Relaxed structures: GeS2

In GeS2, one Ge atom in 12 (site 2 of 2) was replaced by Cu, Te or Pt. All runs used one cell of 36 atoms, in which the atoms and the lattice relaxed.

Te substituting for Ge (site 2 of 2) in GeS2 (Fdd2), 1 in 12, relaxed in HSE06:
36
Lattice="0.4103 0.0861 -8.8934 11.2413 0.0916 -0.5874 -5.7109 -11.324 0.4138" pbc="T T T"
Ge 9.711 -2.868 -9.022
S 7.526 -2.597 -8.654
Ge -3.644 -8.235 -8.547
S 7.026 -6.175 -8.27
S -0.72 -4.927 -7.766
S -0.234 -1.429 -7.462
S -4.533 -9.826 -7.282
S 1.489 -8.503 -6.985
Ge -0.714 -8.802 -6.742
Ge -2.385 -5.718 -6.534
Ge 7.256 -2.604 -6.449
S 5.07 -2.978 -6.34
S -1.138 -10.886 -6.107
S 8.422 -4.215 -5.451
S 7.985 -0.705 -5.547
S -1.686 -7.426 -5.294
Ge 2.051 -8.118 -4.872
S 1.898 -5.903 -4.766
S 2.219 -2.501 -4.666
S 4.164 -8.768 -4.627
Ge 0.353 -11.121 -4.468
Ge 4.351 -2.696 -4.236
S 0.745 -9.191 -3.42
S 5.262 -0.97 -3.179
S 4.796 -4.402 -2.872
Ge 2.831 -5.408 -2.818
Te 0.38 -2.618 -2.845
Ge 4.358 -8.641 -2.412
S 6.551 -8.291 -2.37
S 9.338 -2.713 -2.295
S 1.37 -0.776 -1.664
S 1.267 -4.396 -1.53
S 3.574 -10.462 -1.383
S 3.058 -7.128 -1.421
Ge 11.063 0.029 -0.767
S -1.859 -8.611 0.071

Te substituting for Ge (site 2 of 2) in GeS2 (Fdd2), 1 in 12, relaxed in PBEsol:
36
Lattice="0.4094 0.0709 -8.6679 11.1668 0.1148 -0.5743 -5.6982 -11.2219 0.385" pbc="T T T"
Ge 9.654 -2.878 -8.883
S 7.479 -2.58 -8.472
Ge -3.699 -8.179 -8.263
S 6.894 -6.104 -7.936
S -0.756 -5.039 -7.822
S -0.133 -1.568 -7.28
S -4.525 -9.813 -7
S 1.478 -8.46 -6.915
Ge -0.718 -8.773 -6.599
Ge -2.329 -5.7 -6.389
Ge 7.324 -2.551 -6.252
S 5.147 -2.995 -6.133
S -1.114 -10.882 -5.995
S 8.051 -0.631 -5.383
S 8.608 -4.107 -5.297
S -1.613 -7.381 -5.11
Ge 2.016 -8.008 -4.806
S 1.908 -5.776 -4.77
S 2.264 -2.483 -4.621
S 4.11 -8.718 -4.541
Ge 0.384 -11.015 -4.34
Ge 4.376 -2.665 -4.051
S 0.707 -9.057 -3.316
S 5.315 -0.955 -2.987
Te 0.299 -2.538 -2.914
Ge 2.727 -5.308 -2.755
S 4.722 -4.351 -2.633
S 9.176 -2.519 -2.362
Ge 4.214 -8.548 -2.32
S 6.404 -8.173 -2.295
S 1.291 -0.646 -1.775
S 1.084 -4.331 -1.53
S 2.857 -7.053 -1.366
S 3.415 -10.333 -1.235
Ge 10.972 0.038 -0.738
S -1.921 -8.524 0.017

Te substituting for Ge (site 2 of 2) in GeS2 (Fdd2), 1 in 12, relaxed in r2SCAN:
36
Lattice="0.4181 0.0702 -8.7588 11.2513 0.0959 -0.5878 -5.7216 -11.2964 0.3921" pbc="T T T"
Ge 9.732 -2.883 -8.921
S 7.551 -2.593 -8.546
Ge -3.669 -8.222 -8.423
S 7.027 -6.147 -8.153
S -0.715 -4.969 -7.703
S -0.202 -1.485 -7.324
S -4.554 -9.8 -7.133
S 1.474 -8.488 -6.957
Ge -0.723 -8.815 -6.68
Ge -2.37 -5.727 -6.433
Ge 7.308 -2.606 -6.338
S 5.129 -3.022 -6.234
S -1.116 -10.907 -6.039
S 8.035 -0.696 -5.451
S 8.508 -4.202 -5.348
S -1.69 -7.454 -5.21
Ge 2.045 -8.092 -4.849
S 1.91 -5.873 -4.749
S 4.154 -8.753 -4.611
S 2.265 -2.451 -4.646
Ge 0.38 -11.101 -4.392
Ge 4.379 -2.692 -4.146
S 0.757 -9.158 -3.365
S 5.316 -0.984 -3.076
Te 0.365 -2.575 -2.871
Ge 2.803 -5.396 -2.771
S 4.771 -4.39 -2.756
Ge 4.327 -8.624 -2.393
S 6.514 -8.248 -2.375
S 9.312 -2.667 -2.321
S 1.369 -0.737 -1.656
S 1.193 -4.389 -1.536
S 3.553 -10.45 -1.36
S 3.018 -7.125 -1.383
Ge 11.076 0.035 -0.736
S -1.901 -8.615 0.01

Pt substituting for Ge (site 2 of 2) in GeS2 (Fdd2), 1 in 12, relaxed in HSE06:
36
Lattice="0.2597 0.0974 -8.7667 11.0138 0.058 -0.3781 -5.5608 -11.4106 0.321" pbc="T T T"
Ge 9.469 -2.846 -8.746
Ge -3.667 -8.309 -8.483
S 7.263 -2.6 -8.488
S 6.768 -6.227 -8.142
S -0.777 -4.911 -7.77
S -0.301 -1.408 -7.284
S -4.559 -9.837 -7.157
S 1.445 -8.659 -6.893
Ge -0.772 -8.84 -6.666
Ge -2.455 -5.716 -6.559
Ge 6.939 -2.611 -6.288
S 4.737 -2.908 -6.199
S -1.285 -10.902 -6.015
S -1.735 -7.391 -5.278
S 8.07 -4.241 -5.286
S 7.67 -0.741 -5.329
Ge 2.019 -8.281 -4.78
S 1.998 -6.068 -4.744
S 4.076 -9.071 -4.465
Ge 0.201 -11.19 -4.384
S 1.941 -2.758 -4.338
Ge 4.127 -2.728 -4.053
S 0.624 -9.26 -3.343
S 4.888 -0.921 -3.012
Ge 2.844 -5.507 -2.772
S 4.778 -4.434 -2.783
Pt 0.579 -2.63 -2.47
Ge 4.238 -8.83 -2.261
S 6.463 -8.634 -2.215
S 9.416 -2.573 -2.138
S 1.22 -0.642 -1.754
S 1.213 -4.541 -1.567
S 3.062 -7.195 -1.328
S 3.406 -10.516 -1.066
Ge 10.817 0.056 -0.483
S -1.726 -8.66 0.01

Pt substituting for Ge (site 2 of 2) in GeS2 (Fdd2), 1 in 12, relaxed in PBEsol:
36
Lattice="0.2836 0.1254 -8.5348 10.9927 0.0883 -0.3989 -5.5809 -11.2858 0.3658" pbc="T T T"
Ge 9.47 -2.783 -8.566
S 7.259 -2.559 -8.288
Ge -3.708 -8.211 -8.174
S 6.728 -6.048 -7.99
S -0.744 -4.908 -7.653
S -0.227 -1.427 -7.05
S -4.597 -9.691 -6.786
S 1.42 -8.538 -6.821
Ge -0.784 -8.762 -6.496
Ge -2.43 -5.637 -6.391
Ge 6.999 -2.526 -6.075
S 4.795 -2.831 -5.971
S -1.25 -10.846 -5.859
S 7.763 -0.641 -5.159
S -1.75 -7.324 -5.092
S 8.189 -4.133 -5.099
Ge 2.013 -8.125 -4.719
S 2.096 -5.909 -4.735
S 4.03 -9.027 -4.398
Ge 0.234 -11.012 -4.196
S 2.001 -2.691 -4.192
Ge 4.177 -2.611 -3.823
S 0.603 -9.026 -3.228
S 4.977 -0.804 -2.802
Ge 2.815 -5.364 -2.697
S 4.767 -4.315 -2.51
Pt 0.558 -2.531 -2.386
Ge 4.108 -8.766 -2.192
S 9.358 -2.451 -2.182
S 6.363 -8.706 -2.142
S 1.154 -0.467 -1.826
S 1.069 -4.52 -1.559
S 3.002 -7.091 -1.258
S 3.275 -10.43 -0.958
Ge 5.198 -11.185 -0.097
S -1.809 -8.604 -0.036

Pt substituting for Ge (site 2 of 2) in GeS2 (Fdd2), 1 in 12, relaxed in r2SCAN:
36
Lattice="0.2752 0.0886 -8.59 11.0731 0.0561 -0.388 -5.5896 -11.3724 0.3124" pbc="T T T"
Ge 9.539 -2.859 -8.608
S 7.336 -2.589 -8.355
Ge -3.705 -8.28 -8.312
S 6.807 -6.189 -7.996
S -0.775 -4.936 -7.637
S -0.256 -1.453 -7.114
S -4.599 -9.784 -6.957
S 1.42 -8.626 -6.843
Ge -0.789 -8.833 -6.56
Ge -2.456 -5.707 -6.406
Ge 7.017 -2.604 -6.153
S 4.821 -2.937 -6.076
S -1.268 -10.903 -5.899
S 7.747 -0.719 -5.218
S -1.747 -7.402 -5.144
S 8.175 -4.216 -5.145
Ge 2.027 -8.243 -4.742
S 2.054 -6.029 -4.712
S 4.079 -9.059 -4.453
Ge 0.238 -11.15 -4.271
S 2 -2.68 -4.284
Ge 4.175 -2.708 -3.941
S 0.657 -9.203 -3.259
S 4.985 -0.928 -2.88
Ge 2.851 -5.497 -2.705
S 4.779 -4.412 -2.637
Pt 0.599 -2.6 -2.426
Ge 4.228 -8.828 -2.247
S 6.455 -8.612 -2.225
S 9.472 -2.578 -2.178
S 1.223 -0.575 -1.77
S 1.163 -4.561 -1.558
S 3.06 -7.206 -1.281
S 3.419 -10.535 -1.059
Ge 10.891 0.056 -0.466
S -1.789 -8.652 -0.049
